Relaxed structures: Cd2GeSe4

The Ge and Cd atoms of Cd2GeSe4 were arranged in different patterns on the sites that they share. All patterns used one cell of 14 atoms with 6 of these sites, and the atoms and the lattice relaxed.

Cd2GeSe4 (C2), relaxed in r2SCAN (VASP):
{"group": "C2", "cell": {"a": 8.137, "b": 11.498, "c": 5.754, "beta": 134.99}, "sites": [["Cd", "2a", 0, 0, 0], ["Cd", "2b", 0, 0.75, 0.5], ["Ge", "2a", 0, 0.5, 0], ["Se", "4c", 0.1981, 0.3708, 0.9432], ["Se", "4c", 0.2452, 0.1292, 0.5471]]}

Cd2GeSe4 (started in C2), relaxed in PBEsol (GPAW) (doubtful: it relaxed to a cell whose proportions differ from the given one's by over 8%):
{"group": "I-4", "cell": {"a": 5.677, "c": 11.247}, "sites": [["Cd", "2b", 0, 0, 0.5], ["Cd", "2c", 0, 0.5, 0.25], ["Ge", "2a", 0, 0, 0], ["Se", "8g", 0.195, 0.2629, 0.8667]]}

Cd2GeSe4 (Fmm2), relaxed in r2SCAN (VASP):
{"group": "Fmm2", "cell": {"a": 8.726, "b": 8.727, "c": 10.581}, "sites": [["Cd", "8b", 0.25, 0.25, 0.5], ["Ge", "4a", 0, 0, 0.2501], ["Se", "8c", 0, 0.239, 0.356], ["Se", "8d", 0.239, 0, 0.144]]}

Cd2GeSe4 (started in Fmm2), relaxed in PBEsol (GPAW) (doubtful: it relaxed to a cell whose proportions differ from the given one's by over 8%):
{"group": "I-42m", "cell": {"a": 6.037, "c": 10.562}, "sites": [["Cd", "4d", 0, 0.5, 0.25], ["Ge", "2a", 0, 0, 0], ["Se", "8i", 0.2468, 0.2468, 0.8958]]}

Cd2GeSe4 (Ama2), relaxed in PBEsol (GPAW) (doubtful: it relaxed to a cell whose proportions differ from the given one's by over 8%):
{"group": "Ama2", "cell": {"a": 7.888, "b": 7.946, "c": 11.94}, "sites": [["Cd", "4a", 0, 0, 0.0109], ["Cd", "4b", 0.25, 0.2903, 0.7461], ["Ge", "4a", 0, 0, 0.4893], ["Se", "4b", 0.25, 0.068, 0.1409], ["Se", "4b", 0.25, 0.497, 0.1184], ["Se", "8c", 0.0267, 0.2377, 0.3722]]}
